Relaxed structures: SnPbS2

The outermost plane of Pb on both faces of a (110) film of SnPbS2 was replaced by Mg, Cd or Hg. The film has 16 atoms in its cell. They relaxed, at the in-plane lattice that an earlier step gave it.

A (110) film of SnPbS2, about 12 Å thick ({100} on the underlying cubic axes), relaxed in rev-vdW-DF2 (VASP):
16
Lattice="5.815 0 0 0 5.8212 0 0 0 21.85" pbc="T T F"
Pb 2.907 0 6.409
Sn 0 2.911 6.48
S 2.907 2.911 6.623
S 0 0 6.694
S 0 2.911 9.089
S 2.907 0 9.161
Sn 0 0 9.298
Pb 2.907 2.911 9.384
Pb 2.907 0 12.466
Sn 0 2.911 12.552
S 2.907 2.911 12.689
S 0 0 12.76
S 2.907 0 15.227
S 0 2.911 15.156
Sn 0 0 15.37
Pb 2.907 2.911 15.441

A (110) film of SnPbS2, about 12 Å thick ({100} on the underlying cubic axes), with Mg for the outermost Pb, relaxed in rev-vdW-DF2 (VASP):
16
Lattice="5.815 0 0 0 5.8212 0 0 0 21.9289" pbc="T T F"
Sn 0 2.911 6.462
S 2.907 2.911 6.585
S 0 0 6.672
Mg 2.907 0 6.823
S 0 2.911 9.085
S 2.907 0 9.232
Sn 0 0 9.305
Pb 2.907 2.911 9.359
Pb 2.907 0 12.57
Sn 0 2.911 12.623
S 2.907 2.911 12.697
S 0 0 12.844
Mg 2.907 2.911 15.105
S 2.907 0 15.344
S 0 2.911 15.257
Sn 0 0 15.467

A (110) film of SnPbS2, about 12 Å thick ({100} on the underlying cubic axes), with Cd for the outermost Pb, relaxed in rev-vdW-DF2 (VASP):
16
Lattice="5.815 0 0 0 5.8212 0 0 0 21.9289" pbc="T T F"
Sn 0 2.911 6.45
S 2.907 2.911 6.568
S 0 0 6.69
Cd 2.907 0 6.752
S 0 2.911 9.076
Sn 0 0 9.328
S 2.907 0 9.32
Pb 2.907 2.911 9.357
Pb 2.907 0 12.571
Sn 0 2.911 12.601
S 2.907 2.911 12.609
S 0 0 12.853
S 0 2.911 15.239
Cd 2.907 2.911 15.177
S 2.907 0 15.361
Sn 0 0 15.479

A (110) film of SnPbS2, about 12 Å thick ({100} on the underlying cubic axes), with Hg for the outermost Pb, relaxed in rev-vdW-DF2 (VASP):
16
Lattice="5.815 0 0 0 5.8212 0 0 0 21.9289" pbc="T T F"
S 2.907 2.911 6.434
Sn 0 2.911 6.55
S 0 0 6.684
Hg 2.907 0 6.656
S 0 2.911 9.183
Sn 0 0 9.315
Pb 2.907 2.911 9.36
S 2.907 0 9.531
S 2.907 2.911 12.398
Pb 2.907 0 12.569
Sn 0 2.911 12.614
S 0 0 12.746
S 0 2.911 15.245
Hg 2.907 2.911 15.273
Sn 0 0 15.379
S 2.907 0 15.495
